Relaxed structures: CaCoOS

In CaCoOS, every Co atom was replaced by Fe, Ni or Zn. Each began in the structure of CaCoOS, and the atoms and the lattice relaxed within its symmetry.

CaCoOS (Cmc21), spin-polarized, relaxed in r2SCAN0:
{"group": "Cmc2_1", "cell": {"a": 3.755, "b": 6.507, "c": 11.179}, "sites": [["Ca", "4a", 0, 0.3334, 0.0012], ["Co", "4a", 0, 0.0011, 0.2325], ["O", "4a", 0, 0.0002, 0.0648], ["S", "4a", 0, 0.3333, 0.3119]]}

CaFeOS (Cmc21), spin-polarized, relaxed in PBEsol:
{"group": "Cmc2_1", "cell": {"a": 3.69, "b": 6.395, "c": 10.719}, "sites": [["Ca", "4a", 0, 0.3305, 0.9996], ["Fe", "4a", 0, 0.0079, 0.2382], ["O", "4a", 0, 0.0029, 0.566], ["S", "4a", 0, 0.3354, 0.3067]]}

CaFeOS (Cmc21), spin-polarized, relaxed in r2SCAN+rVV10:
{"group": "Cmc2_1", "cell": {"a": 3.739, "b": 6.484, "c": 11.083}, "sites": [["Ca", "4a", 0, 0.3265, 0.9978], ["Fe", "4a", 0, 0.0124, 0.2325], ["O", "4a", 0, 0.007, 0.5654], ["S", "4a", 0, 0.3381, 0.3146]]}

CaFeOS (Cmc21), spin-polarized, relaxed in r2SCAN0:
{"group": "Cmc2_1", "cell": {"a": 3.752, "b": 6.515, "c": 11.405}, "sites": [["Ca", "4a", 0, 0.327, 0.9971], ["Fe", "4a", 0, 0.0123, 0.2292], ["O", "4a", 0, 0.0068, 0.5656], ["S", "4a", 0, 0.3385, 0.3185]]}

CaFeOS (Cmc21), spin-polarized, relaxed in HSE06:
{"group": "Cmc2_1", "cell": {"a": 3.756, "b": 6.523, "c": 11.428}, "sites": [["Ca", "4a", 0, 0.3268, 0.9973], ["Fe", "4a", 0, 0.0126, 0.2294], ["O", "4a", 0, 0.0069, 0.5659], ["S", "4a", 0, 0.3385, 0.3178]]}

CaNiOS (Cmc21), relaxed in r2SCAN:
{"group": "Cmc2_1", "cell": {"a": 3.695, "b": 6.419, "c": 10.561}, "sites": [["Ca", "4a", 0, 0.3334, 0.0048], ["Ni", "4a", 0, 0, 0.7437], ["O", "4a", 0, 0.0003, 0.0654], ["S", "4a", 0, 0.3333, 0.2966]]}

CaNiOS (Cmc21), relaxed in PBEsol:
{"group": "Cmc2_1", "cell": {"a": 3.651, "b": 6.336, "c": 10.57}, "sites": [["Ca", "4a", 0, 0.3335, 0.0035], ["Ni", "4a", 0, 0.0002, 0.2431], ["O", "4a", 0, 0.0004, 0.0654], ["S", "4a", 0, 0.3333, 0.2985]]}

CaNiOS (Cmc21), relaxed in r2SCAN+rVV10:
{"group": "Cmc2_1", "cell": {"a": 3.689, "b": 6.407, "c": 10.453}, "sites": [["Ca", "4a", 0, 0.3332, 0.0041], ["Ni", "4a", 0, 0.0001, 0.2444], ["O", "4a", 0, 0.0004, 0.0649], ["S", "4a", 0, 0.3333, 0.297]]}

CaZnOS (P63mc), relaxed in r2SCAN:
{"group": "P6_3mc", "cell": {"a": 3.75, "c": 11.336}, "sites": [["Ca", "2b", "1/3", "2/3", 0.4977], ["O", "2a", 0, 0, 0.4361], ["S", "2b", "1/3", "2/3", 0.1871], ["Zn", "2a", 0, 0, 0.2687]]}

CaZnOS (P63mc), relaxed in r2SCAN+rVV10:
{"group": "P6_3mc", "cell": {"a": 3.738, "c": 11.267}, "sites": [["Ca", "2b", "1/3", "2/3", 0.4981], ["O", "2a", 0, 0, 0.4365], ["S", "2b", "1/3", "2/3", 0.1865], ["Zn", "2a", 0, 0, 0.2685]]}

CaFeOS (Cmc21), held on the lattice of CaCoOS, spin-polarized, relaxed in r2SCAN+rVV10:
{"group": "Cmc2_1", "cell": {"a": 3.729, "b": 6.475, "c": 10.87}, "sites": [["Ca", "4a", 0, 0.3262, 0.9981], ["Fe", "4a", 0, 0.0125, 0.2339], ["O", "4a", 0, 0.0071, 0.5643], ["S", "4a", 0, 0.3383, 0.3142]]}

CaFeOS (Cmc21), held on the lattice of CaCoOS, spin-polarized, relaxed in HSE06:
{"group": "Cmc2_1", "cell": {"a": 3.756, "b": 6.51, "c": 11.218}, "sites": [["Ca", "4a", 0, 0.3262, 0.9975], ["Fe", "4a", 0, 0.0124, 0.2305], ["O", "4a", 0, 0.0077, 0.5647], ["S", "4a", 0, 0.3389, 0.3177]]}
